Trigonal La2Ag4AlGa from first principles

This crystal was built from La2Ag4InGa (R-3m; itself made from CeAg2In by substitution) by replacing In by Pb, then replacing Pb by Al.

Method
Structure relaxed by LDA in the program GPAW. Relaxed separately: the machine-learned potential PET-MAD-S 1.6.

Computing times, on virtual CPUs of a shared server
Method | k-points | One run
LDA (GPAW) | 8×8×8 | 10 min on 8 CPUs
PET-MAD-S 1.6 | n/a | under 1 s on 1 CPU
One run is the wall time to compute the 8-atom cell from scratch, at fixed geometry with those k-points, plus any analysis of its bands, orbitals and charges, which differs between methods.

A machine-learned potential finds that this structure, once disturbed, distorts and gains at least 62 meV per atom. The density of states is a broadened average over interpolated bands, and can be 20% or more from the value at the Fermi level itself.

Structure
The crystal is trigonal (R-3m). Its primitive cell in POSCAR format:
La2Ag4AlGa
1.0
-4.2353 0 2.4453
4.2353 0 2.4453
1.4118 7.9635 -2.4453
Ga Ag Al La
1 4 1 2
Direct
0 0 0
0.2581 0.129 0.3871
0.7598 0.3799 0.1396
0.2402 0.6201 0.8604
0.7419 0.871 0.6129
0 0.5 0.5
0.4931 0.7466 0.2397
0.5069 0.2534 0.7603

Properties
Property | Method and value
Formation energy (eV/atom) | LDA gives −0.279, PET-MAD-S 1.6 gives −0.289
Volume per atom (Å³) | LDA gives 20.62, PET-MAD-S 1.6 gives 21.95
Density of states at E_F (states/eV per atom) | LDA gives 0.41

It has no band gap in LDA.

Stability
At 0 K, PET-MAD-S 1.6 finds it unstable against strain.